Ga2Bi2Te5 (P-3m1)

Ga2Bi2Te5 was built from In2Bi2Se5 (P-3m1) by replacing In by Ga, then replacing Se by Te.

Method
Structure relaxed by r2SCAN+rVV10 in the program VASP.

Computing times, on virtual CPUs of a shared Intel Xeon server
Method | k-points | One run
r2SCAN+rVV10 (VASP) | 9×9×2 | 4 min on 4 CPUs
LAK (VASP) | 9×9×2 | 16 min on 1 CPU
TM (VASP) | 9×9×2 | 50 min on 1 CPU
HSE06 (VASP) | 8×8×2 | 13 min on 16 CPUs
HSEsol (VASP) | 8×8×2 | 15 min on 16 CPUs
One run is the wall time to compute the 9-atom cell from scratch, at fixed geometry with those k-points, plus any analysis of its bands, orbitals and charges, which differs between methods. HSE06 (VASP) takes its exact exchange from every second k-point along each axis. HSEsol (VASP) takes its exact exchange from every second k-point along each axis.

The density of states is a broadened average over interpolated bands, and can be 20% or more from the value at the Fermi level itself.

Structure
{"space_group": "P-3m1 (No. 164)", "abc_angstrom": [4.286, 4.286, 17.159], "angles": [90, 90, 120], "sites": [["Te", "1a", 0, 0, 0], ["Te", "2d", 0.3333, 0.6667, 0.4151], ["Te", "2d", 0.6667, 0.3333, 0.1876], ["Ga", "2d", 0.3333, 0.6667, 0.093], ["Bi", "2c", 0, 0, 0.3117]]}

Properties
Method | Formation energy (eV/atom) | Volume per atom (Å³) | Density of states at E_F (states/eV per atom)
r2SCAN+rVV10 | −0.220 | 30.33 | 0.33

It has no band gap in r2SCAN+rVV10, and the states at the Fermi level are mainly Te p and Ga s. It has none in HSE06 or HSEsol either.